Relaxed structures: LaAgPt2Zn2

In LaAgPt2Zn2, a fraction x of the Ag atoms was replaced by Cu. Every composition used one cell of 12 atoms with 2 of these sites, and the atoms and the lattice relaxed.

LaAgPt2Zn2 (Cccm), relaxed in vdW-DF3-opt1 (Quantum ESPRESSO):
{"group": "Cccm", "cell": {"a": 5.524, "b": 9.688, "c": 8.169}, "sites": [["Ag", "4e", 0.25, 0.25, 0], ["La", "4a", 0, 0, 0.25], ["Pt", "4d", 0, 0.5, 0], ["Pt", "4f", 0.25, 0.25, 0.5], ["Zn", "8h", 0, 0.336, 0.25]]}

LaAgPt2Zn2 (Cccm), relaxed in HSE06 (our DFT code):
{"group": "Cccm", "cell": {"a": 5.577, "b": 9.775, "c": 8.225}, "sites": [["Ag", "4e", 0.25, 0.25, 0], ["La", "4a", 0, 0, 0.25], ["Pt", "4d", 0, 0.5, 0], ["Pt", "4f", 0.25, 0.25, 0.5], ["Zn", "8h", 0, 0.3372, 0.25]]}

La2CuAgPt4Zn4 (P2/m), relaxed in PBEsol (our DFT code):
{"group": "P2/m", "cell": {"a": 5.399, "b": 8.112, "c": 5.463, "beta": 118.35}, "sites": [["Ag", "1c", 0, 0, 0.5], ["Cu", "1h", 0.5, 0.5, 0.5], ["La", "2i", 0, 0.2547, 0], ["Pt", "1d", 0.5, 0, 0], ["Pt", "1e", 0.5, 0.5, 0], ["Pt", "1f", 0, 0.5, 0.5], ["Pt", "1g", 0.5, 0, 0.5], ["Zn", "4o", 0.3437, 0.2545, 0.6641]]}

La2CuAgPt4Zn4 (P2/m), relaxed in vdW-DF3-opt1 (Quantum ESPRESSO):
{"group": "P2/m", "cell": {"a": 5.414, "b": 8.123, "c": 5.481, "beta": 118.28}, "sites": [["Ag", "1c", 0, 0, 0.5], ["Cu", "1h", 0.5, 0.5, 0.5], ["La", "2i", 0, 0.2547, 0], ["Pt", "1d", 0.5, 0, 0], ["Pt", "1e", 0.5, 0.5, 0], ["Pt", "1f", 0, 0.5, 0.5], ["Pt", "1g", 0.5, 0, 0.5], ["Zn", "4o", 0.3439, 0.2548, 0.6636]]}

La2CuAgPt4Zn4 (P2/m), relaxed in r2SCAN+SOC (our DFT code):
{"group": "P2/m", "cell": {"a": 5.453, "b": 8.131, "c": 5.504, "beta": 118.32}, "sites": [["Ag", "1c", 0, 0, 0.5], ["Cu", "1h", 0.5, 0.5, 0.5], ["La", "2i", 0, 0.2551, 0], ["Pt", "1d", 0.5, 0, 0], ["Pt", "1e", 0.5, 0.5, 0], ["Pt", "1f", 0, 0.5, 0.5], ["Pt", "1g", 0.5, 0, 0.5], ["Zn", "4o", 0.3448, 0.2548, 0.665]]}

La2CuAgPt4Zn4 (P2/m), relaxed in HSE06 (our DFT code):
{"group": "P2/m", "cell": {"a": 5.472, "b": 8.179, "c": 5.538, "beta": 118.36}, "sites": [["Ag", "1c", 0, 0, 0.5], ["Cu", "1h", 0.5, 0.5, 0.5], ["La", "2i", 0, 0.2546, 0], ["Pt", "1d", 0.5, 0, 0], ["Pt", "1e", 0.5, 0.5, 0], ["Pt", "1f", 0, 0.5, 0.5], ["Pt", "1g", 0.5, 0, 0.5], ["Zn", "4o", 0.3441, 0.2544, 0.6663]]}

LaCuPt2Zn2 (Cccm), relaxed in PBEsol (our DFT code):
{"group": "Cccm", "cell": {"a": 5.267, "b": 9.602, "c": 8.089}, "sites": [["Cu", "4e", 0.25, 0.25, 0], ["La", "4a", 0, 0, 0.25], ["Pt", "4d", 0, 0.5, 0], ["Pt", "4f", 0.25, 0.25, 0.5], ["Zn", "8h", 0, 0.3287, 0.25]]}

LaCuPt2Zn2 (Cccm), relaxed in vdW-DF3-opt1 (Quantum ESPRESSO):
{"group": "Cccm", "cell": {"a": 5.276, "b": 9.641, "c": 8.099}, "sites": [["Cu", "4e", 0.25, 0.25, 0], ["La", "4a", 0, 0, 0.25], ["Pt", "4d", 0, 0.5, 0], ["Pt", "4f", 0.25, 0.25, 0.5], ["Zn", "8h", 0, 0.3284, 0.25]]}

LaCuPt2Zn2 (Cccm), relaxed in HSE06 (our DFT code):
{"group": "Cccm", "cell": {"a": 5.337, "b": 9.741, "c": 8.155}, "sites": [["Cu", "4e", 0.25, 0.25, 0], ["La", "4a", 0, 0, 0.25], ["Pt", "4d", 0, 0.5, 0], ["Pt", "4f", 0.25, 0.25, 0.5], ["Zn", "8h", 0, 0.3297, 0.25]]}
